Relaxed structures: GeSi7

In GeSi7, one Ge atom in 4 was replaced by N, Al or P. All runs used one cell of 32 atoms, in which the atoms and the lattice relaxed.

N substituting for Ge in GeSi7 (R3m), 1 in 4, relaxed in PBEsol (VASP):
{"group": "R3m", "cell": {"a": 7.64, "c": 37.098}, "sites": [["Ge", "9b", 0.0023, 0.5012, 0.1253], ["N", "3a", 0, 0, 0.1246], ["Si", "3a", 0, 0, 0.0721], ["Si", "3a", 0, 0, 0.3124], ["Si", "3a", 0, 0, 0.375], ["Si", "3a", 0, 0, 0.5583], ["Si", "3a", 0, 0, 0.625], ["Si", "3a", 0, 0, 0.8127], ["Si", "3a", 0, 0, 0.8752], ["Si", "9b", 0, 0.5, 0.5626], ["Si", "9b", 0.0003, 0.5001, 0.6253], ["Si", "9b", 0.0093, 0.5046, 0.8729], ["Si", "9b", 0.0407, 0.5204, 0.8095], ["Si", "9b", 0.1673, 0.3345, 0.3951], ["Si", "9b", 0.1685, 0.337, 0.6469], ["Si", "9b", 0.1713, 0.3426, 0.7107]]}
